Relaxed structures: WMoO6

A uniaxial stress strained WMoO6 along [001]. Positive strain is tensile. Indices refer to the conventional cell of the ordered crystal (Imma). On the tetragonal axes of the simpler crystal in which Mo and W aren't told apart, [001] is of the type <001>. The atoms and the rest of the lattice relaxed, so that the only stress is the imposed one.

WMoO6 (Imma), +1.2% uniaxial strain along [001], relaxed in LDA (Quantum ESPRESSO):
{"group": "Imma", "cell": {"a": 7.44, "b": 7.441, "c": 7.912}, "sites": [["Mo", "4e", 0, 0.25, 0.0369], ["O", "4a", 0, 0, 0], ["O", "4b", 0, 0, 0.5], ["O", "4e", 0, 0.25, 0.2554], ["O", "4e", 0, 0.25, 0.7575], ["O", "8i", 0.2494, 0.25, 0.0015], ["W", "4e", 0, 0.25, 0.5367]]}

WMoO6 (Imma), +2.4% uniaxial strain along [001], relaxed in LDA (Quantum ESPRESSO):
{"group": "Imma", "cell": {"a": 7.425, "b": 7.426, "c": 8.006}, "sites": [["Mo", "4e", 0, 0.25, 0.0387], ["O", "4a", 0, 0, 0], ["O", "4b", 0, 0, 0.5], ["O", "4e", 0, 0.25, 0.2541], ["O", "4e", 0, 0.25, 0.7564], ["O", "8i", 0.2495, 0.25, 0.0015], ["W", "4e", 0, 0.25, 0.5386]]}

WMoO6 (Imma), +3.6% uniaxial strain along [001], relaxed in LDA (Quantum ESPRESSO):
{"group": "Imma", "cell": {"a": 7.412, "b": 7.413, "c": 8.099}, "sites": [["Mo", "4e", 0, 0.25, 0.0401], ["O", "4a", 0, 0, 0], ["O", "4b", 0, 0, 0.5], ["O", "4e", 0, 0.25, 0.2526], ["O", "4e", 0, 0.25, 0.7552], ["O", "8i", 0.2496, 0.25, 0.0014], ["W", "4e", 0, 0.25, 0.5403]]}

WMoO6 (Imma), +3.6% uniaxial strain along [001], other dimensions held, relaxed in LDA (Quantum ESPRESSO):
{"group": "Imma", "cell": {"a": 7.456, "b": 7.457, "c": 8.099}, "sites": [["Mo", "4e", 0, 0.25, 0.0383], ["O", "4a", 0, 0, 0], ["O", "4b", 0, 0, 0.5], ["O", "4e", 0, 0.25, 0.2509], ["O", "4e", 0, 0.25, 0.7535], ["O", "8i", 0.2496, 0.25, 0.0014], ["W", "4e", 0, 0.25, 0.5385]]}
